Crystal record: Mg8SeSTe6 (Pm)

This crystal was modelled from Mg4STe3 (Pmn21) by replacing 50% of the S by Se in an ordered pattern.

How was it computed?
HSE06: hybrid DFT (our DFT code), gave the structure
r2SCAN: meta-GGA DFT (our DFT code), relaxed for itself
PET-OMat-S: machine-learned potential, relaxed for itself

Computing times, on virtual CPUs of a shared AMD EPYC server
Method | k-points | One run
HSE06 (our DFT code) | 2×2×2 | 66 s on 2 CPUs
r2SCAN (our DFT code) | 3×4×4 | 1.8 min on 2 CPUs
TPSS (VASP) | 3×4×4 | not given
SCAN+rVV10 (VASP) | 3×4×4 | not given
TPSSh (VASP) | 2×2×2 | not given
PET-OMat-S | n/a | under 1 s on 1 CPU
One run is the wall time to compute the 16-atom cell from scratch, at fixed geometry with those k-points, plus any analysis of its bands, orbitals and charges, which differs between methods. Semilocal runs correct the energies, forces and stresses of HSE06 (our DFT code) and TPSSh (VASP) for a coarse k-mesh, and a single run's time leaves them out.

Spin-orbit coupling is left out of the properties listed below, though the crystal holds Te. The formation energy's elemental references include the S8 molecule. The HSE06 k-mesh is coarse, which can put its gap about 0.05 eV off.

Where are the atoms?
data_Mg8SeSTe6
_symmetry_space_group_name_H-M 'Pm'
_symmetry_Int_Tables_number 6
_cell_length_a 7.233
_cell_length_b 8.926
_cell_length_c 7.723
_cell_angle_alpha 90
_cell_angle_beta 90.01
_cell_angle_gamma 90
loop_
_atom_site_label
_atom_site_fract_x
_atom_site_fract_y
_atom_site_fract_z
Mg1 0.0028 0 0.1461
Mg2 0.5007 0.5 0.8663
Mg3 0.5299 0 0.8264
Mg4 0.0475 0.5 0.1715
Mg5 0.0017 0.2392 0.6736
Mg6 0.5005 0.2704 0.3213
Se1 0.8874 0 0.8293
S1 0.3897 0.5 0.1703
Te1 0.3894 0 0.1628
Te2 0.8876 0.5 0.8433
Te3 0.8874 0.2517 0.3292
Te4 0.3878 0.2547 0.668

What does the calculation predict?
Band gap (eV): HSE06 gives 3.28, r2SCAN gives 3.07
Formation energy (eV/atom): HSE06 gives −1.145, r2SCAN gives −1.176, PET-OMat-S gives −0.986
Volume per atom (Å³): HSE06 gives 31.16, r2SCAN gives 31.20, PET-OMat-S gives 31.81
Bulk modulus (GPa): PET-OMat-S gives 36

In HSE06 the gap is direct. Local-orbital LDA in the program CP2K has no result, as its relaxation didn't settle in 14 steps.

What is known of its stability?
At 0 K, HSE06 finds no imaginary vibration at the zone centre.